Trigonal Mg3HgZnSe5 from first principles

This crystal was built from Cd3HgZnS5 (R3m; itself made from CdS by substitution) by replacing Cd by Mg, then replacing S by Se.

Method
We optimised the atoms and lattice with plane-wave HSE06 in VASP, keeping the symmetry. For comparison we relaxed it with r2SCAN (VASP) and the machine-learned potential PET-MAD-S 1.6.

Computing times, on virtual CPUs of a shared AMD EPYC server
Method | k-points | One run
HSE06 (VASP) | 4×4×4 | 11 min on 16 CPUs
r2SCAN (VASP) | 7×7×7 | 3.2 min on 4 CPUs
TASK (VASP) | 7×7×7 | 21 min on 2 CPUs
PET-MAD-S 1.6 | n/a | under 1 s on 1 CPU
One run is the wall time to compute the 10-atom cell from scratch, at fixed geometry with those k-points, plus any analysis of its bands, orbitals and charges, which differs between methods. Semilocal runs correct the energies, forces and stresses of HSE06 (VASP) for a coarse k-mesh, and a single run's time leaves them out.

Spin-orbit coupling is left out of the properties listed below, though the crystal holds Hg. The HSE06 k-mesh is coarse, which can put its gap about 0.05 eV off.

Structure
The crystal is trigonal, R3m (No. 160, hexagonal axes), with a = 4.205 Å, c = 51.463 Å. Its sites are Se 3a (0, 0, 0.9521), 3a (0, 0, 0.5470), 3a (0, 0, 0.1475), 3a (0, 0, 0.7516), 3a (0, 0, 0.3519); Zn 3a (0, 0, 0.7996); Mg 3a (0, 0, 0.0021), 3a (0, 0, 0.1977), 3a (0, 0, 0.4020); Hg 3a (0, 0, 0.5986).

Properties
Property | Method and value
Band gap (eV) | HSE06 gives 1.61, r2SCAN gives 1.14
Formation energy (eV/atom) | HSE06 gives −1.070, r2SCAN gives −1.079, PET-MAD-S 1.6 gives −1.090
Volume per atom (Å³) | HSE06 gives 26.27, r2SCAN gives 26.15, PET-MAD-S 1.6 gives 26.29
Bulk modulus (GPa) | PET-MAD-S 1.6 gives 49

In HSE06 the gap is direct; the valence edge is mainly Se p. PBEsol in the program VASP disagrees on the band gap, giving 0.64 eV. The hybrid DD-r2SCANH in the program VASP has no result, as it needs a permittivity, and no sound one was reached.

Stability
At 0 K, PET-MAD-S 1.6 finds no imaginary vibration in a supercell of 40 atoms.